Computed properties of SnGeSe4 (P21/m)

The starting structure is that of SnSe2 (P-3m1), with 1/2 of the Sn replaced by Ge in one ordered arrangement.

Structure relaxed by HSE06+D3 in the program VASP. Also run on that structure: the hybrid HSE03 (VASP). Relaxed separately: r2SCAN+D3(BJ) (VASP) and rev-vdW-DF2 (VASP).

Computing times, on virtual CPUs of a shared Intel Xeon server
Method | k-points | One run
HSE06+D3 (VASP) | 2×3×1 | 9.1 min on 4 CPUs
rev-vdW-DF2 (VASP) | 5×8×2 | 2.6 min on 4 CPUs
r2SCAN+D3(BJ) (VASP) | 5×8×2 | 2 min on 6 CPUs
HSE03 (VASP) | 3×5×1 | 6.4 min on 16 CPUs
One run is the wall time to compute the 12-atom cell from scratch, at fixed geometry with those k-points, plus any analysis of its bands, orbitals and charges, which differs between methods. Semilocal runs correct the energies, forces and stresses of HSE06+D3 (VASP) for a coarse k-mesh, and a single run's time leaves them out.

HSE06+D3 (VASP): In tests on layered crystals, this functional mostly had a layer's own lattice within 1%, but put the layers 2 to 3% too far apart. HSE03 is the screened hybrid HSE with about the range that was first printed for it, which is shorter than HSE06's. The HSE06+D3 k-mesh is coarse, which can put its gap about 0.1 eV off. The density of states is a broadened average over interpolated bands, and can be 20% or more from the value at the Fermi level itself.

{"space_group": "P21/m (No. 11)", "abc_angstrom": [6.297, 3.7, 12.803], "angles": [90, 90.63, 90], "sites": [["Ge", "2e", 0.0014, 0.75, 0.3799], ["Se", "2e", 0.2434, 0.25, 0.7805], ["Se", "2e", 0.2391, 0.25, 0.3041], ["Se", "2e", 0.7686, 0.25, 0.4588], ["Se", "2e", 0.2515, 0.75, 0.0429], ["Sn", "2e", 0.0016, 0.25, 0.1296]]}

Property | HSE06+D3 | r2SCAN+D3(BJ) | HSE03 | rev-vdW-DF2
Band gap (eV) | 0.87 | 0.37 | 0.64 | 0.00
Formation energy (eV/atom) | n/a | −0.294 | n/a | −0.221
Volume per atom (Å³) | 24.86 | 24.54 | n/a | 24.46
Density of states within 0.4 eV of E_F (states/eV per atom) | n/a | n/a | n/a | 0.33